Crystal record: Cs2SnBrI3 (Immm)

The starting structure is a calculated one from the Alexandria database (agm004759845).

How was it computed?
Structure relaxed by HSE06 in our DFT code. Relaxed separately: r2SCAN (our DFT code) and the machine-learned potential PET-OMat-S.

Computing times, on virtual CPUs of a shared AMD EPYC server
Method | k-points | One run
HSE06 (our DFT code) | 4×4×4 | 40 s on 4 CPUs
HSE06 (VASP) | 3×3×3 | not given
r2SCAN (our DFT code) | 4×4×4 | 51 s on 1 CPU
rMS-RPBEl (VASP) | 4×4×4 | not given
r2SCAN+D3(BJ) (our DFT code) | 4×4×4 | 30 s on 1 CPU
HISS (our DFT code) | 3×3×3 | 46 s on 2 CPUs
PET-OMat-S | n/a | under 1 s on 1 CPU
One run is the wall time to compute the 7-atom cell from scratch, at fixed geometry with those k-points, plus any analysis of its bands, orbitals and charges, which differs between methods. Semilocal runs correct the energies, forces and stresses of HSE06 (VASP) and HISS (our DFT code) for a coarse k-mesh, and a single run's time leaves them out.

Spin-orbit coupling is left out of the properties listed below, though the crystal holds I. The formation energy's elemental references include the Br2 molecule and the I2 molecule.

Where are the atoms?
The crystal is orthorhombic (Immm). Its primitive cell in extended XYZ format, in Å:
7
Lattice="5.8744 0 0 0 6.2221 0 2.9372 -3.1111 9.7348" pbc="T T T"
Br 2.937 0 0
Sn 0 0 0
I 0 3.111 0
I 5.874 0 3.173
I 2.937 3.111 6.562
Cs 5.874 0 7.037
Cs 2.937 3.111 2.698

Sn has 2 Br at 2.94 and 4 I at 3.11 to 3.17 Å.

What does the calculation predict?
Band gap (eV): HSE06 gives 1.51, r2SCAN gives 1.18
Formation energy (eV/atom): HSE06 gives −1.347, r2SCAN gives −1.465, PET-OMat-S gives −1.325
Volume per atom (Å³): HSE06 gives 50.83, r2SCAN gives 50.15, PET-OMat-S gives 51.77
Harmonic-mean electron mass (m_e): r2SCAN gives 0.159
Harmonic-mean hole mass (m_e): r2SCAN gives 0.16
Highest TO phonon at Γ (cm⁻¹): PET-OMat-S gives 84

In HSE06 the gap is direct.

What is known of its stability?
At 0 K, PBEsol in our DFT code finds no imaginary vibration at the zone centre, though PET-OMat-S finds a vibration that is very soft or unstable.